Ni5Ge (Cmmm)

The starting structure is a calculated one from the Alexandria database (agm001192492).

How was it computed?
The geometry is from PBEsol (Quantum ESPRESSO, 45 Ry cutoff) under symmetry constraints. Single-point runs followed with r2SCAN (VASP) and LDA (VASP). Values from the machine-learned potential PET-OMat-S follow a separate relaxation.

Computing times, on virtual CPUs of a shared Intel Xeon server
Method | k-points | One run
PBEsol (Quantum ESPRESSO) | 10×10×10 | 3.9 min on 16 CPUs
LDA (VASP) | 10×10×10 | not given
r2SCAN (VASP) | 10×10×10 | not given
PET-OMat-S | n/a | under 1 s on 1 CPU
One run is the wall time to compute the 6-atom cell from scratch, at fixed geometry with those k-points, plus any analysis of its bands, orbitals and charges, which differs between methods.

The density of states is a broadened average over interpolated bands, and can be 20% or more from the value at the Fermi level itself. The spins were started parallel, and another order may lie lower.

Where are the atoms?
The crystal is orthorhombic (Cmmm). Its primitive cell in extended XYZ format, in Å:
6
Lattice="1.7732 -5.1798 0 1.7732 5.1798 0 0 0 3.5064" pbc="T T T"
Ni 0 0 0
Ni 1.773 -1.743 0
Ni 1.773 1.743 0
Ni 1.773 -3.452 1.753
Ni 1.773 3.452 1.753
Ge 1.773 0 1.753

What is known of its stability?
At 0 K, PET-OMat-S finds no imaginary vibration in a supercell of 48 atoms.

What does the calculation predict?
Property | Method and value
Formation energy (eV/atom) | PBEsol gives −0.191, PET-OMat-S gives −0.158
Spin moment per atom (μB) | PBEsol gives 0.15, r2SCAN gives 0.31, LDA gives 0.00
Volume per atom (Å³) | PBEsol gives 10.74, PET-OMat-S gives 11.15
Bulk modulus (GPa) | PET-OMat-S gives 191
Density of states at E_F (states/eV per atom) | PBEsol gives 1.22, r2SCAN gives 0.88, LDA gives 1.37

It has no band gap in PBEsol, and the states at the Fermi level are mainly Ni d.